Relaxed structures: TaNbW2Se8

One point defect at a time was put into TaNbW2Se8: Se vacancy (site 4 of 4); W vacancy; Ta interstitial. The perfect cell has 36 atoms. Its lattice was held, and the atoms relaxed.

TaNbW2Se8 (P-6m2), relaxed in PBE+D3(BJ) (GPAW):
{"group": "P-6m2", "cell": {"a": 3.348, "c": 25.347}, "sites": [["Nb", "1c", "1/3", "2/3", 0], ["Se", "2h", "1/3", "2/3", 0.184], ["Se", "2h", "1/3", "2/3", 0.3149], ["Se", "2i", "2/3", "1/3", 0.0673], ["Se", "2i", "2/3", "1/3", 0.4326], ["Ta", "1d", "1/3", "2/3", 0.5], ["W", "2i", "2/3", "1/3", 0.2494]]}

A neutral Se vacancy (site 4 of 4) in TaNbW2Se8 (P-6m2), 36-atom cell, relaxed in PBE+D3(BJ) (GPAW):
{"group": "P31m", "cell": {"a": 5.798, "c": 25.347}, "sites": [["Nb", "3c", 0, 0.3333, 0.0002], ["Se", "1a", 0, 0, 0.0675], ["Se", "1a", 0, 0, 0.4343], ["Se", "1a", 0, 0, 0.933], ["Se", "2b", "1/3", "2/3", 0.0675], ["Se", "2b", "1/3", "2/3", 0.4309], ["Se", "2b", "1/3", "2/3", 0.5675], ["Se", "2b", "1/3", "2/3", 0.933], ["Se", "3c", 0, 0.3326, 0.3152], ["Se", "3c", 0, 0.3329, 0.6851], ["Se", "3c", 0, 0.3335, 0.816], ["Se", "3c", 0, 0.3336, 0.1844], ["Ta", "3c", 0, 0.341, 0.4985], ["W", "1a", 0, 0, 0.2498], ["W", "1a", 0, 0, 0.7507], ["W", "2b", "1/3", "2/3", 0.25], ["W", "2b", "1/3", "2/3", 0.7506]]}

A neutral W vacancy in TaNbW2Se8 (P-6m2), 36-atom cell, relaxed in PBE+D3(BJ) (GPAW):
{"group": "P31m", "cell": {"a": 5.798, "c": 25.347}, "sites": [["Nb", "3c", 0, 0.3339, 0.9977], ["Se", "1a", 0, 0, 0.0651], ["Se", "1a", 0, 0, 0.4346], ["Se", "1a", 0, 0, 0.5693], ["Se", "1a", 0, 0, 0.9307], ["Se", "2b", "1/3", "2/3", 0.0653], ["Se", "2b", "1/3", "2/3", 0.4343], ["Se", "2b", "1/3", "2/3", 0.5696], ["Se", "2b", "1/3", "2/3", 0.9302], ["Se", "3c", 0, 0.3333, 0.3149], ["Se", "3c", 0, 0.3334, 0.1839], ["Se", "3c", 0, 0.3385, 0.8152], ["Se", "3c", 0, 0.3411, 0.6862], ["Ta", "3c", 0, 0.334, 0.5021], ["W", "1a", 0, 0, 0.2494], ["W", "2b", "1/3", "2/3", 0.2494], ["W", "2b", "1/3", "2/3", 0.7512]]}

A neutral Ta interstitial in TaNbW2Se8 (P-6m2), 36-atom cell, relaxed in PBE+D3(BJ) (GPAW):
{"group": "P31m", "cell": {"a": 5.798, "c": 25.347}, "sites": [["Nb", "3c", 0, 0.3334, 0.0002], ["Se", "1a", 0, 0, 0.0675], ["Se", "1a", 0, 0, 0.9333], ["Se", "2b", "1/3", "2/3", 0.0676], ["Se", "2b", "1/3", "2/3", 0.9333], ["Se", "3c", 0, 0.3303, 0.1807], ["Se", "3c", 0, 0.3333, 0.8179], ["Se", "3c", 0, 0.3334, 0.6874], ["Se", "3c", 0, 0.3431, 0.3129], ["Se", "3c", 0, 0.6596, 0.4383], ["Se", "3c", 0, 0.6674, 0.5741], ["Ta", "1a", 0, 0, 0.3773], ["Ta", "1a", 0, 0, 0.507], ["Ta", "2b", "1/3", "2/3", 0.5071], ["W", "1a", 0, 0, 0.2473], ["W", "1a", 0, 0, 0.7524], ["W", "2b", "1/3", "2/3", 0.2462], ["W", "2b", "1/3", "2/3", 0.7524]]}
